VHfTaTe6 (R3)

This crystal was derived from VHfTaSe6 (R3; itself made from HfSe2 by substitution) by replacing Se by Te.

Structure relaxed by rev-vdW-DF2 in the program VASP. Also run on that structure: r2SCAN+D3(BJ) (VASP) and v2-sregTM (VASP).

Computing times, on virtual CPUs of a shared Intel Xeon server
Method | k-points | One run
rev-vdW-DF2 (VASP) | 7×7×7 | not given
r2SCAN+D3(BJ) (VASP) | 7×7×7 | not given
v2-sregTM (VASP) | 7×7×7 | not given
PBEsol+DMFT (w2dynamics) | 6×6×6 | 7.5 min on 8 CPUs
One run is the wall time to compute the 9-atom cell from scratch, at fixed geometry with those k-points, plus any analysis of its bands, orbitals and charges, which differs between methods. DMFT's k-points and times are for primitive cells, which can have fewer atoms, and one run covers its bands and all the iterations of its loop.

v2-sregTM is a simplified and regularised form of Tao and Mo's meta-GGA. The density of states is a broadened average over interpolated bands, and can be 20% or more from the value at the Fermi level itself. The spins were started parallel, and another order may lie lower.

Formation energy (eV/atom): rev-vdW-DF2 gives −0.463
Spin moment per atom (μB): rev-vdW-DF2 gives 0.19, r2SCAN+D3(BJ) gives 0.24, v2-sregTM gives 0.22
Volume per atom (Å³): rev-vdW-DF2 gives 27.35
Density of states at E_F (states/eV per atom): rev-vdW-DF2 gives 0.53, r2SCAN+D3(BJ) gives 0.39, v2-sregTM gives 0.46

It has no band gap in rev-vdW-DF2, and the states at the Fermi level are mainly V d and Te p. The hybrid HSE06+D3(BJ) in the program VASP has no result, as it failed a test of convergence. Dynamical mean-field theory (PBEsol+DMFT in w2dynamics; U = 4.9 eV and J = 0.64 eV on V d; a static U of 2 eV on Te p) describes the paramagnet at 600 K. Such results depend on U and J, and some true Mott insulators stay metals. The paramagnet is a bad metal, in which d electrons of V scatter too strongly to form quasiparticles, so it has no mass enhancement. It has unscreened d moments of up to 2.1 μB.

The crystal is trigonal (R3). Its primitive cell in fractional coordinates:
a, b, c = 7.682, 7.682, 7.682 Å; α, β, γ = 50.18°, 50.18°, 50.18°
V 0.9999 0.9999 0.9999
Te 0.7663 0.0831 0.415
Te 0.2397 0.9053 0.5906
Te 0.415 0.7663 0.0831
Te 0.9053 0.5906 0.2397
Te 0.0831 0.415 0.7663
Te 0.5906 0.2397 0.9053
Hf 0.3331 0.3331 0.3331
Ta 0.667 0.667 0.667